Relaxed structures: SbSeI

In SbSeI, one Se atom in 8 was replaced by P, S or Bi. All runs used one cell of 24 atoms, in which the atoms and the lattice relaxed.

P substituting for Se in SbSeI (Pnma), 1 in 8, spin-polarized, relaxed in PBE+D3(BJ) (VASP):
24
Lattice="0 -8.1372 0 8.6396 0 0.0304 0.0367 4.0686 10.396" pbc="T T T"
P 7.212 -5.086 0.549
Se 7.203 -1.017 0.584
Sb 1.035 -5.086 1.271
Sb 1.119 -1.017 1.319
I 4.192 -7.129 1.801
I 4.192 -3.043 1.801
I 8.464 -3.054 3.374
I 8.464 1.02 3.374
Sb 5.389 -5.086 3.865
Sb 5.382 -1.017 3.883
Se 2.852 -5.086 4.702
Se 2.852 -1.017 4.705
Se 5.79 -3.06 5.743
Se 5.79 1.026 5.743
Sb 3.27 -3.063 6.577
Sb 3.27 1.029 6.577
I 0.191 -5.086 6.93
I 0.138 -1.017 6.969
I 4.53 -1.017 8.649
I 4.498 3.051 8.646
Sb 7.613 -2.968 9.193
Sb 7.613 0.933 9.193
Se 1.529 -3.067 9.835
Se 1.529 1.033 9.835

Bi substituting for Se in SbSeI (Pnma), 1 in 8, spin-polarized, relaxed in PBE+D3(BJ) (VASP):
24
Lattice="0 -8.2585 0 8.6999 0 -0.1196 -0.1441 4.1293 10.478" pbc="T T T"
Se 7.263 -1.032 0.293
Bi 6.913 -5.162 0.514
Sb 1.134 -5.162 1.221
Sb 1.063 -1.032 1.331
I 4.192 -7.276 1.848
I 4.192 -3.047 1.848
I 8.475 -3.095 3.194
I 8.475 1.03 3.194
Sb 5.365 -1.032 3.919
Sb 5.365 -5.162 3.965
Se 2.814 -5.162 4.684
Se 2.826 -1.032 4.7
Se 5.724 -3.107 5.79
Se 5.724 1.043 5.79
Sb 3.157 -3.119 6.555
Sb 3.157 1.054 6.555
I 0.21 -5.162 6.855
I 0.088 -1.032 7
I 4.298 -1.032 8.643
I 4.342 3.097 8.643
Sb 7.571 -3.139 8.959
Sb 7.571 1.074 8.959
Se 1.375 -3.119 9.921
Se 1.375 1.054 9.921
